Relaxed structures: SbGaSe2S

A second layer was laid on a sheet of SbGaSe2S, in different stackings. The atoms and the in-plane lattice relaxed, and the threefold axis kept the layers from sliding.

A sheet of SbGaSe2S, unstable to distortion according to a learned potential, relaxed in PBE+D3(BJ) (GPAW):
5
Lattice="-1.9108 3.3096 0 -1.9108 -3.3096 0 0 0 19.3974" pbc="T T F"
Se -1.911 -1.103 6.418
Ga -1.911 1.103 7.649
Se 0 0 9.35
Sb -1.911 -1.103 11.292
S -1.911 1.103 12.748

A sheet of SbGaSe2S, two layers, parallel, Se over S, relaxed in PBE+D3(BJ) (GPAW):
10
Lattice="-1.9096 3.3075 0 -1.9096 -3.3075 0 0 0 29.2761" pbc="T T F"
Se -1.91 1.102 6.53
Ga 0 0 7.763
Se -1.91 -1.102 9.464
Sb -1.91 1.102 11.405
S 0 0 12.864
Se 0 0 16.405
Ga -1.91 -1.102 17.638
Se -1.91 1.102 19.336
Sb 0 0 21.279
S -1.91 -1.102 22.736

A sheet of SbGaSe2S, two layers, parallel, Se over Se, relaxed in PBE+D3(BJ) (GPAW):
10
Lattice="-1.9135 3.3143 0 -1.9135 -3.3143 0 0 0 28.5761" pbc="T T F"
Se -1.914 1.105 6.591
Ga 0 0 7.82
Se -1.914 -1.105 9.52
Sb -1.914 1.105 11.452
S 0 0 12.904
Se -1.914 -1.105 15.663
Ga -1.914 1.105 16.89
Se 0 0 18.583
Sb -1.914 -1.105 20.523
S -1.914 1.105 21.974

A sheet of SbGaSe2S, two layers, turned 180°, Se over S, relaxed in PBE+D3(BJ) (GPAW):
10
Lattice="-1.9094 3.3071 0 -1.9094 -3.3071 0 0 0 29.2761" pbc="T T F"
Se -1.909 1.102 6.534
Ga 0 0 7.767
Se -1.909 -1.102 9.469
Sb -1.909 1.102 11.411
S 0 0 12.869
Se 0 0 16.399
Ga -1.909 1.102 17.633
Se -1.909 -1.102 19.331
Sb 0 0 21.275
S -1.909 1.102 22.732

A sheet of SbGaSe2S, two layers, turned 180°, Se over Sb, relaxed in PBE+D3(BJ) (GPAW):
10
Lattice="-1.9121 3.3119 0 -1.9121 -3.3119 0 0 0 28.5761" pbc="T T F"
Se -1.912 1.104 6.522
Ga 0 0 7.752
Se -1.912 -1.104 9.453
Sb -1.912 1.104 11.389
S 0 0 12.843
Se -1.912 1.104 15.727
Ga -1.912 -1.104 16.953
Se 0 0 18.648
Sb -1.912 1.104 20.59
S -1.912 -1.104 22.043
